BaPbS2 (Pm)

BaPbS2 was modelled from BaSnS2 (Pm) by replacing Sn by Pb.

How was it computed?
r2SCAN: meta-GGA DFT (VASP), gave the structure
HSE06: hybrid DFT (VASP), relaxed for itself
PBEsol: plane-wave DFT (Quantum ESPRESSO), relaxed for itself

Computing times, on virtual CPUs of a shared Intel Xeon server
Method | k-points | One run
r2SCAN (VASP) | 7×6×5 | not given
PBEsol (Quantum ESPRESSO) | 7×6×5 | 3.2 min on 4 CPUs
GLLB-SC (GPAW) | 7×6×5 | not given
MN15-L (VASP) | 7×6×5 | not given
HSEsol (VASP) | 4×4×3 | not given
HSE06 (VASP) | 4×4×3 | not given
One run is the wall time to compute the 4-atom cell from scratch, at fixed geometry with those k-points, plus any analysis of its bands, orbitals and charges, which differs between methods. Semilocal runs correct the energies, forces and stresses of HSE06 (VASP) for a coarse k-mesh, and a single run's time leaves them out.

The cell's proportions changed by 29% as it relaxed. Spin-orbit coupling is left out of the properties listed below, though the crystal holds Pb. The formation energy's elemental references include the S8 molecule. The HSE06 k-mesh is coarse, which can put its gap about 0.05 eV off.

Where are the atoms?
The crystal is monoclinic (Pm). Its primitive cell in fractional coordinates:
a, b, c = 4.491, 4.375, 6.273 Å; α, β, γ = 90°, 91.04°, 90°
S 0.1615 0 0.5354
S 0.5837 0.5 0.0788
Pb 0.567 0.5 0.5169
Ba 0.0859 0 0.0372

Ba has 6 S at 3.14 to 3.17 Å; Pb has 6 S at 2.75 to 3.52 Å.

What does the calculation predict?
Property | r2SCAN | HSE06 | PBEsol
Band gap (eV) | 1.55 | 1.82 | 1.18
Formation energy (eV/atom) | −1.557 | −1.432 | −1.347
Volume per atom (Å³) | 30.81 | 30.71 | 29.48
Bulk modulus (GPa) | n/a | n/a | 38
Harmonic-mean electron mass (m_e) | 0.325 | n/a | 0.304
Harmonic-mean hole mass (m_e) | 0.49 | n/a | 0.40

In r2SCAN the gap is direct; the valence edge is mainly S p and Pb s; the conduction edge is mainly Pb p. GLLB-SC in the program GPAW disagrees on the band gap, giving 2.42 eV.

What has been measured?
A sample of this composition has been made, with a cell that fits Fm-3m (Wu et al., 2024).

What is known of its stability?
At 0 K, r2SCAN finds no imaginary vibration at the zone centre.